Relaxed structures: Y3Sc4N7

The amount of O in Y3Sc4N7 was varied, by putting it in place of one N atom (site 7 of 7) in cells of 28 and 14 atoms. In each cell the atoms and the lattice relaxed.

Y3Sc4N7 (I4mm), relaxed in PBEsol (our DFT code):
{"group": "I4mm", "cell": {"a": 3.3, "c": 32.418}, "sites": [["N", "2a", 0, 0, 0.0698], ["N", "2a", 0, 0, 0.2193], ["N", "2a", 0, 0, 0.3578], ["N", "2a", 0, 0, 0.4977], ["N", "2a", 0, 0, 0.6401], ["N", "2a", 0, 0, 0.7907], ["N", "2a", 0, 0, 0.9245], ["Sc", "2a", 0, 0, 0.2905], ["Sc", "2a", 0, 0, 0.4249], ["Sc", "2a", 0, 0, 0.5696], ["Sc", "2a", 0, 0, 0.8577], ["Y", "2a", 0, 0, 0.1414], ["Y", "2a", 0, 0, 0.7186], ["Y", "2a", 0, 0, 0.9974]]}

Y3Sc4N7 (I4mm), relaxed in vdW-DF3-opt2 (Quantum ESPRESSO):
{"group": "I4mm", "cell": {"a": 3.315, "c": 32.565}, "sites": [["N", "2a", 0, 0, 0.0698], ["N", "2a", 0, 0, 0.2194], ["N", "2a", 0, 0, 0.3578], ["N", "2a", 0, 0, 0.4977], ["N", "2a", 0, 0, 0.6402], ["N", "2a", 0, 0, 0.7907], ["N", "2a", 0, 0, 0.9245], ["Sc", "2a", 0, 0, 0.2905], ["Sc", "2a", 0, 0, 0.4249], ["Sc", "2a", 0, 0, 0.5696], ["Sc", "2a", 0, 0, 0.8577], ["Y", "2a", 0, 0, 0.1414], ["Y", "2a", 0, 0, 0.7185], ["Y", "2a", 0, 0, 0.9974]]}

Y3Sc4N7 (I4mm), relaxed in r2SCAN+D3(BJ) (our DFT code):
{"group": "I4mm", "cell": {"a": 3.313, "c": 32.541}, "sites": [["N", "2a", 0, 0, 0.0697], ["N", "2a", 0, 0, 0.2195], ["N", "2a", 0, 0, 0.3578], ["N", "2a", 0, 0, 0.4976], ["N", "2a", 0, 0, 0.6401], ["N", "2a", 0, 0, 0.7908], ["N", "2a", 0, 0, 0.9244], ["Sc", "2a", 0, 0, 0.2906], ["Sc", "2a", 0, 0, 0.4249], ["Sc", "2a", 0, 0, 0.5695], ["Sc", "2a", 0, 0, 0.8577], ["Y", "2a", 0, 0, 0.1413], ["Y", "2a", 0, 0, 0.7186], ["Y", "2a", 0, 0, 0.9974]]}

Y3Sc4N7 (I4mm), relaxed in HSE06 (our DFT code):
{"group": "I4mm", "cell": {"a": 3.316, "c": 32.581}, "sites": [["N", "2a", 0, 0, 0.0697], ["N", "2a", 0, 0, 0.2197], ["N", "2a", 0, 0, 0.3578], ["N", "2a", 0, 0, 0.4975], ["N", "2a", 0, 0, 0.64], ["N", "2a", 0, 0, 0.7909], ["N", "2a", 0, 0, 0.9244], ["Sc", "2a", 0, 0, 0.2907], ["Sc", "2a", 0, 0, 0.4248], ["Sc", "2a", 0, 0, 0.5695], ["Sc", "2a", 0, 0, 0.8578], ["Y", "2a", 0, 0, 0.1412], ["Y", "2a", 0, 0, 0.7187], ["Y", "2a", 0, 0, 0.9973]]}

O substituting for N (site 7 of 7) in Y3Sc4N7 (I4mm), 7.14% O, relaxed in r2SCAN (our DFT code):
28
Lattice="-3.3104 3.3104 0 -3.3106 -3.3106 0 1.6553 1.6553 16.3888" pbc="T T T"
O -1.655 -1.655 0.088
Y -3.311 0 0.082
Y 0 0 0.082
N -1.655 1.655 0.083
N -3.311 0 2.451
N 0 0 2.451
Sc -1.655 1.655 2.485
Sc -1.655 -1.655 2.552
N -1.655 -1.655 4.653
Sc -3.311 0 4.685
Sc 0 0 4.684
N -1.655 1.655 4.66
Sc -1.655 -1.655 6.87
N -3.311 0 6.853
N 0 0 6.854
Sc -1.655 1.655 6.858
N -1.655 -1.655 9.221
Y -3.311 0 9.205
Y 0 0 9.192
N -1.655 1.655 9.234
Y -1.655 -1.655 11.718
Y -1.655 1.655 11.716
N -3.311 0 11.825
N 0 0 11.857
Sc 0 0 13.992
N -1.655 -1.655 14.124
Sc -3.311 0 14.066
N -1.655 1.655 14.126

O substituting for N (site 7 of 7) in Y3Sc4N7 (I4mm), 7.14% O, relaxed in PBEsol (our DFT code):
28
Lattice="-3.2856 3.2856 0 -3.2856 -3.2856 0 1.6428 1.6428 16.2672" pbc="T T T"
O -1.643 -1.643 0.084
Y -3.286 0 0.078
Y 0 0 0.078
N -1.643 1.643 0.082
N -3.286 0 2.431
N 0 0 2.432
Sc -1.643 -1.643 2.526
Sc -1.643 1.643 2.462
N -1.643 -1.643 4.62
Sc 0 0 4.65
N -1.643 1.643 4.626
Sc -3.286 0 4.651
Sc -1.643 -1.643 6.825
N -3.286 0 6.806
N 0 0 6.807
Sc -1.643 1.643 6.814
Y -3.286 0 9.142
Y 0 0 9.131
N -1.643 -1.643 9.154
N -1.643 1.643 9.166
Y -1.643 -1.643 11.629
Y -1.643 1.643 11.627
N -3.286 0 11.736
N 0 0 11.764
Sc 0 0 13.892
N -1.643 -1.643 14.016
Sc -3.286 0 13.96
N -1.643 1.643 14.017

O substituting for N (site 7 of 7) in Y3Sc4N7 (I4mm), 7.14% O, relaxed in vdW-DF3-opt2 (Quantum ESPRESSO):
28
Lattice="-3.3006 3.3006 0 -3.3008 -3.3008 0 1.6504 1.6504 16.3357" pbc="T T T"
O -1.65 -1.65 0.084
Y -3.301 0 0.078
Y 0 0 0.079
N -1.65 1.65 0.082
N -3.301 0 2.441
N 0 0 2.442
Sc -1.65 -1.65 2.537
Sc -1.65 1.65 2.473
N -1.65 -1.65 4.639
N -1.65 1.65 4.646
Sc -3.301 0 4.671
Sc 0 0 4.67
N -3.301 0 6.835
N 0 0 6.837
Sc -1.65 1.65 6.844
Sc -1.65 -1.65 6.856
N -1.65 -1.65 9.193
Y -3.301 0 9.183
Y 0 0 9.172
N -1.65 1.65 9.206
Y -1.65 -1.65 11.677
Y -1.65 1.65 11.674
N -3.301 0 11.781
N 0 0 11.81
Sc 0 0 13.949
Sc -3.301 0 14.019
N -1.65 -1.65 14.074
N -1.65 1.65 14.076

O substituting for N (site 7 of 7) in Y3Sc4N7 (I4mm), 7.14% O, relaxed in r2SCAN+D3(BJ) (our DFT code):
28
Lattice="-3.298 3.298 0 -3.2983 -3.2983 0 1.6491 1.6491 16.3241" pbc="T T T"
O -1.649 -1.649 0.086
Y -3.298 0 0.081
Y 0 0 0.081
N -1.649 1.649 0.083
N -3.298 0 2.439
N 0 0 2.44
Sc -1.649 -1.649 2.538
Sc -1.649 1.649 2.473
N -1.649 -1.649 4.635
N -1.649 1.649 4.641
Sc -3.298 0 4.666
Sc 0 0 4.665
Sc -1.649 -1.649 6.846
N -3.298 0 6.828
N 0 0 6.829
Sc -1.649 1.649 6.834
N -1.649 -1.649 9.186
Y -3.298 0 9.172
Y 0 0 9.16
N -1.649 1.649 9.199
Y -1.649 -1.649 11.67
Y -1.649 1.649 11.667
N -3.298 0 11.776
N 0 0 11.807
Sc 0 0 13.939
Sc -3.298 0 14.011
N -1.649 -1.649 14.068
N -1.649 1.649 14.069

O substituting for N (site 7 of 7) in Y3Sc4N7 (I4mm), 7.14% O, relaxed in HSE06 (our DFT code):
28
Lattice="-3.3034 3.3034 0 -3.3032 -3.3032 0 1.6516 1.6516 16.3257" pbc="T T T"
O -1.652 -1.652 0.092
Y -3.303 0 0.083
Y 0 0 0.083
N -1.652 1.652 0.085
N -3.303 0 2.443
N 0 0 2.442
Sc -1.652 -1.652 2.537
Sc -1.652 1.652 2.469
N -1.652 -1.652 4.634
N -1.652 1.652 4.641
Sc -3.303 0 4.662
Sc 0 0 4.661
Sc -1.652 -1.652 6.845
N -3.303 0 6.825
N 0 0 6.826
Sc -1.652 1.652 6.833
N -1.652 -1.652 9.178
Y -3.303 0 9.175
Y 0 0 9.162
N -1.652 1.652 9.191
Y -1.652 -1.652 11.678
Y -1.652 1.652 11.676
N -3.303 0 11.773
N 0 0 11.808
Sc 0 0 13.943
Sc -3.303 0 14.021
N -1.652 -1.652 14.07
N -1.652 1.652 14.072

O substituting for N (site 7 of 7) in Y3Sc4N7 (I4mm), 14.3% O, relaxed in r2SCAN (our DFT code):
14
Lattice="0 -3.3026 0 -3.3026 0 0 1.6513 -1.6513 -16.4155" pbc="T T T"
O 0 -3.303 -16.34
Y -1.651 -1.651 -16.328
N -1.651 -1.651 -13.989
Sc 0 -3.303 -13.863
N 0 -3.303 -11.755
Sc -1.651 -1.651 -11.718
N -1.651 -1.651 -9.55
Sc 0 -3.303 -9.55
Y -1.651 -1.651 -7.219
N 0 -3.303 -7.144
Y 0 -3.303 -4.701
N -1.651 -1.651 -4.528
Sc -1.651 -1.651 -2.396
N 0 -3.303 -2.242

O substituting for N (site 7 of 7) in Y3Sc4N7 (I4mm), 14.3% O, relaxed in PBEsol (our DFT code):
14
Lattice="0 -3.278 0 -3.278 0 0 1.639 -1.639 -16.2903" pbc="T T T"
O 0 -3.278 -16.216
Y -1.639 -1.639 -16.207
N -1.639 -1.639 -13.88
Sc 0 -3.278 -13.763
N 0 -3.278 -11.664
Sc -1.639 -1.639 -11.626
Sc 0 -3.278 -9.466
N -1.639 -1.639 -9.473
Y -1.639 -1.639 -7.155
N 0 -3.278 -7.093
Y 0 -3.278 -4.667
N -1.639 -1.639 -4.501
Sc -1.639 -1.639 -2.377
N 0 -3.278 -2.232

O substituting for N (site 7 of 7) in Y3Sc4N7 (I4mm), 14.3% O, relaxed in vdW-DF3-opt2 (Quantum ESPRESSO):
14
Lattice="0 -3.2934 0 -3.2934 0 0 1.6467 -1.6467 -16.3581" pbc="T T T"
O 0 -3.293 -16.284
Y -1.647 -1.647 -16.275
N -1.647 -1.647 -13.938
Sc 0 -3.293 -13.819
N 0 -3.293 -11.712
Sc -1.647 -1.647 -11.673
Sc 0 -3.293 -9.504
N -1.647 -1.647 -9.512
Y -1.647 -1.647 -7.183
N 0 -3.293 -7.123
Y 0 -3.293 -4.688
N -1.647 -1.647 -4.524
Sc -1.647 -1.647 -2.388
N 0 -3.293 -2.242

O substituting for N (site 7 of 7) in Y3Sc4N7 (I4mm), 14.3% O, relaxed in r2SCAN+D3(BJ) (our DFT code):
14
Lattice="0 -3.2905 0 -3.2905 0 0 1.6453 -1.6453 -16.347" pbc="T T T"
O 0 -3.291 -16.273
Y -1.645 -1.645 -16.26
N -1.645 -1.645 -13.931
Sc 0 -3.291 -13.809
N 0 -3.291 -11.706
Sc -1.645 -1.645 -11.669
Sc 0 -3.291 -9.505
N -1.645 -1.645 -9.508
Y -1.645 -1.645 -7.184
N 0 -3.291 -7.116
Y 0 -3.291 -4.683
N -1.645 -1.645 -4.513
Sc -1.645 -1.645 -2.384
N 0 -3.291 -2.234

O substituting for N (site 7 of 7) in Y3Sc4N7 (I4mm), 14.3% O, relaxed in HSE06 (our DFT code):
14
Lattice="0 -3.2943 0 -3.2943 0 0 1.6472 -1.6472 -16.3587" pbc="T T T"
O 0 -3.294 -16.277
Y -1.647 -1.647 -16.277
N -1.647 -1.647 -13.939
Sc 0 -3.294 -13.811
N 0 -3.294 -11.717
Sc -1.647 -1.647 -11.671
Sc 0 -3.294 -9.501
N -1.647 -1.647 -9.52
Y -1.647 -1.647 -7.182
N 0 -3.294 -7.144
Y 0 -3.294 -4.679
N -1.647 -1.647 -4.525
Sc -1.647 -1.647 -2.391
N 0 -3.294 -2.237
